Crystal record: In8TeSSe6 (Cm)

The starting structure is that of InSe (P-6m2), with 1/8 of the Se replaced by S and 1/8 of the Se replaced by Te in one ordered arrangement.

Method
The geometry is from r2SCAN+D3(BJ) (our DFT code, 500 eV cutoff) under symmetry constraints. Values from PBE+D3(BJ) (our DFT code) and the machine-learned potential PET-OMAD-S+D3(BJ) follow a separate relaxation.

Computing times, on virtual CPUs of a shared Intel Xeon (Granite Rapids) server
Method | k-points | One run
r2SCAN+D3(BJ) (our DFT code) | 7×4×7 | 2.5 min on 16 CPUs
r2SCAN+D3(BJ) (VASP) | 7×4×7 | not given
PBE+D3(BJ) (our DFT code) | 7×4×7 | 2.5 min on 8 CPUs
r2SCAN+D3(BJ) (our DFT code, second run) | 7×4×7 | 3.6 min on 4 CPUs
PET-OMAD-S+D3(BJ) | n/a | under 1 s on 1 CPU
One run is the wall time to compute the 16-atom cell from scratch, at fixed geometry with those k-points, plus any analysis of its bands, orbitals and charges, which differs between methods.

The formation energy's elemental references include the S8 molecule.

Structure
data_In8TeSSe6
_symmetry_space_group_name_H-M 'Cm'
_symmetry_Int_Tables_number 8
_cell_length_a 34.689
_cell_length_b 4.043
_cell_length_c 6.991
_cell_angle_alpha 90
_cell_angle_beta 101.56
_cell_angle_gamma 90
loop_
_atom_site_label
_atom_site_fract_x
_atom_site_fract_y
_atom_site_fract_z
S1 0.3267 0 0.9952
Se1 0.5753 0 0.9077
Se2 0.9196 0 0.2514
Se3 0.0761 0 0.4069
Se4 0.4203 0 0.7532
Se5 0.6758 0 0.3447
Se6 0.8314 0 0.4983
In1 0.7133 0 0.7106
In2 0.7952 0 0.7997
In3 0.0387 0 0.7026
In4 0.4567 0 0.1237
In5 0.2125 0 0.2177
In6 0.2945 0 0.2928
In7 0.5387 0 0.2055
In8 0.9567 0 0.6212
Te1 0.1685 0 0.8354

Properties
Property | r2SCAN+D3(BJ) | PBE+D3(BJ) | PET-OMAD-S+D3(BJ)
Formation energy (eV/atom) | −0.641 | −0.459 | −0.412
Bulk modulus (GPa) | n/a | n/a | 34

Stability
At 0 K, PET-OMAD-S+D3(BJ) finds no imaginary vibration in a supercell of 64 atoms.